Relaxed structures: SnGaF5

The amount of Bi in SnGaF5 was varied, by putting it in place of one Sn atom in cells of 42 and 28 atoms. In each cell the atoms and the lattice relaxed.

Bi substituting for Sn in SnGaF5 (C2/c), 16.7% Bi, relaxed in PBEsol (doubtful: the cells may differ in a second way, such as a distortion that only some of them made, so their differences needn't come from the stated change):
42
Lattice="-3.1421 0 7.0697 9.0375 0 0.0438 4.5187 10.1766 0.0219" pbc="T T T"
Ga 4.507 3.37 0.023
F 4.492 1.424 0.384
F 9.024 4.936 0.439
F 4.429 8.249 0.378
F 6.213 3.487 0.738
F 1.718 0.01 0.759
F 10.733 7.003 0.788
F 8.252 0.402 1.811
Sn 8.252 3.275 1.811
F 3.733 3.726 1.789
Sn 3.733 6.639 1.789
F 8.252 7.291 1.811
Bi 8.252 9.908 1.811
F 5.748 0.01 2.82
F 1.253 3.487 2.84
F 5.771 7.003 2.835
F 2.975 1.424 3.194
F 7.48 4.936 3.183
F 3.038 8.249 3.2
Ga 2.959 3.37 3.556
Ga 7.454 6.814 3.58
Ga 2.963 10.161 3.561
F 7.498 8.785 3.803
F 7.352 1.899 3.927
F 2.941 5.253 3.953
F 4.648 3.173 4.298
F 9.156 6.702 4.29
F 4.662 10.106 4.304
Sn 2.162 0.264 5.324
F 2.162 2.924 5.324
Sn 6.681 3.501 5.346
F 6.681 6.54 5.346
Sn 2.162 6.906 5.324
F 2.162 9.76 5.324
F -0.324 3.173 6.35
F 4.205 6.702 6.402
F 8.699 10.106 6.388
F 1.383 5.253 6.695
F 6.01 1.899 6.766
F 5.864 8.785 6.889
Ga 5.908 6.814 7.112
Ga 10.398 10.161 7.131

Bi substituting for Sn in SnGaF5 (C2/c), 25% Bi, spin-polarized, relaxed in PBEsol (doubtful: the cells may differ in a second way, such as a distortion that only some of them made, so their differences needn't come from the stated change):
28
Lattice="0 -6.9568 0 -1.3429 -3.4784 -6.8298 8.5924 0 0.0815" pbc="T T T"
Ga 3.08 -6.911 -6.658
F 7.181 -5.431 -6.497
F 0.328 -3.52 -6.369
F 4.649 -6.119 -6.059
F 3.507 -8.466 -5.669
Sn 6.511 -6.931 -5.051
F 2.215 -6.064 -5.092
Bi 2.215 -3.322 -5.092
F 6.511 -3.154 -5.051
F 0.923 -8.466 -4.515
F -0.219 -6.119 -4.124
F 4.102 -3.52 -3.815
F 5.842 -5.431 -3.605
Ga 1.351 -6.911 -3.526
Ga 5.887 -3.526 -3.241
F 2.949 -7.726 -3.022
F 5.738 -1.639 -2.855
F 7.643 -3.582 -2.663
F 1.89 -5.335 -2.634
F 0.48 -7.508 -1.905
Sn 4.688 -7.026 -1.658
Sn 1.085 -3.548 -1.696
F 5.293 -4.029 -1.449
F 3.883 -1.857 -0.719
F 6.723 -7.061 -0.609
F 0.035 -5.118 -0.499
F 2.824 -4.248 -0.332
Ga 8.478 -7.005 -0.032

Bi substituting for Sn in SnGaF5 (C2/c), 25% Bi, spin-polarized, relaxed in r2SCAN:
28
Lattice="0 -7.0609 0 -1.3624 -3.5305 -6.8025 8.5166 0 0.1207" pbc="T T T"
Ga 3.028 -7.034 -6.612
F 7.091 -5.435 -6.363
F 0.297 -3.519 -6.365
F 4.574 -6.192 -6.037
F 3.462 -8.571 -5.611
F 2.172 -6.222 -5.057
Bi 2.172 -3.322 -5.057
Sn 6.43 -6.94 -4.996
F 6.43 -3.159 -4.996
F 0.882 -8.571 -4.502
F -0.23 -6.192 -4.076
F 4.047 -3.519 -3.748
F 5.769 -5.435 -3.629
Ga 1.316 -7.034 -3.501
Ga 5.831 -3.56 -3.198
F 2.894 -7.881 -2.994
F 5.69 -1.7 -2.734
F 1.881 -5.465 -2.609
F 7.586 -3.661 -2.65
F 0.443 -7.608 -1.895
Sn 1.096 -3.69 -1.701
Sn 4.61 -7.22 -1.61
F 5.263 -4.078 -1.416
F 3.825 -1.935 -0.702
F 0.017 -5.231 -0.577
F 6.637 -7.192 -0.54
F 2.812 -4.351 -0.317
Ga 8.392 -7.091 0.008

Bi substituting for Sn in SnGaF5 (C2/c), 25% Bi, spin-polarized, relaxed in HSE06:
28
Lattice="0 -7.2973 0 -1.4225 -3.6486 -6.8772 8.6341 0 0.1741" pbc="T T T"
Ga 2.979 -7.269 -6.691
F 7.193 -5.552 -6.302
F 0.26 -3.57 -6.336
F 4.598 -6.546 -6.144
F 3.359 -8.874 -5.76
F 2.171 -6.503 -5.093
Bi 2.171 -3.394 -5.093
Sn 6.488 -7.09 -5.006
F 6.488 -3.239 -5.006
F 0.983 -8.874 -4.425
F -0.256 -6.546 -4.041
F 4.082 -3.57 -3.849
F 5.782 -5.552 -3.71
Ga 1.363 -7.269 -3.494
Ga 5.849 -3.68 -3.231
F 2.997 -8.002 -2.975
F 1.828 -5.608 -2.681
F 5.755 -1.817 -2.748
F 7.582 -3.855 -2.636
F 0.578 -7.837 -1.83
Sn 0.995 -3.899 -1.71
Sn 4.77 -7.547 -1.598
F 5.187 -4.189 -1.478
F 0.009 -5.466 -0.56
F 3.937 -1.959 -0.627
F 6.817 -7.504 -0.498
F 2.768 -4.353 -0.333
Ga 8.549 -7.329 0.097
